Mg2CdHgZn2Te6 (P2)

This crystal was derived from MgCdZnTe3 (P2; itself made from ZnTe by substitution) by replacing 50% of the Cd by Hg in an ordered pattern.

We optimised the atoms and lattice with plane-wave HSE06 in our DFT code, keeping the symmetry. For comparison we relaxed it with r2SCAN (our DFT code) and the machine-learned potential PET-OMat-S.

Computing times, on virtual CPUs of a shared AMD EPYC server
Method | k-points | One run
HSE06 (our DFT code) | 5×3×3 | 93 s on 4 CPUs
r2SCAN (our DFT code) | 5×3×3 | 1.8 min on 1 CPU
LAK (VASP) | 5×3×3 | not given
MVS (VASP) | 5×3×3 | not given
r2SCANh (VASP) | 3×2×2 | not given
PET-OMat-S | n/a | under 1 s on 1 CPU
One run is the wall time to compute the 12-atom cell from scratch, at fixed geometry with those k-points, plus any analysis of its bands, orbitals and charges, which differs between methods.

Spin-orbit coupling is left out of the properties listed below, though the crystal holds Hg and Te.

The crystal is monoclinic, P2 (No. 3), with a = 4.552 Å, b = 10.183 Å, c = 7.531 Å, β = 90.1°. Its sites are Mg 1b (0, 0.0088, 1/2), 1c (1/2, 0.0076, 0); Zn 2e (0.749, 0.3323, 0.249); Hg 1d (1/2, 0.6596, 1/2); Cd 1a (0, 0.6588, 0); Te 2e (0.247, 0.8375, 0.750), 1d (1/2, 0.1761, 1/2), 1a (0, 0.1744, 0), 1b (0, 0.4876, 1/2), 1c (1/2, 0.4874, 0). Mg has 4 Te at 2.80 to 2.84 Å; Zn has 4 Te at 2.70 to 2.72 Å; Cd has 4 Te at 2.85 to 2.87 Å.

Property | HSE06 | r2SCAN | PET-OMat-S
Band gap (eV) | 1.11 | 0.83 | n/a
Formation energy (eV/atom) | −0.564 | −0.538 | −0.440
Volume per atom (Å³) | 29.09 | 29.13 | 29.79
Harmonic-mean electron mass (m_e) | n/a | 0.096 | n/a
Harmonic-mean hole mass (m_e) | n/a | 0.39 | n/a

In HSE06 the gap is indirect. MVS in the program VASP disagrees on the band gap, giving 1.84 eV. AM05 in the program VASP disagrees on the band gap, giving 0.35 eV.

At 0 K, HSE06 finds a vibration that is very soft or unstable.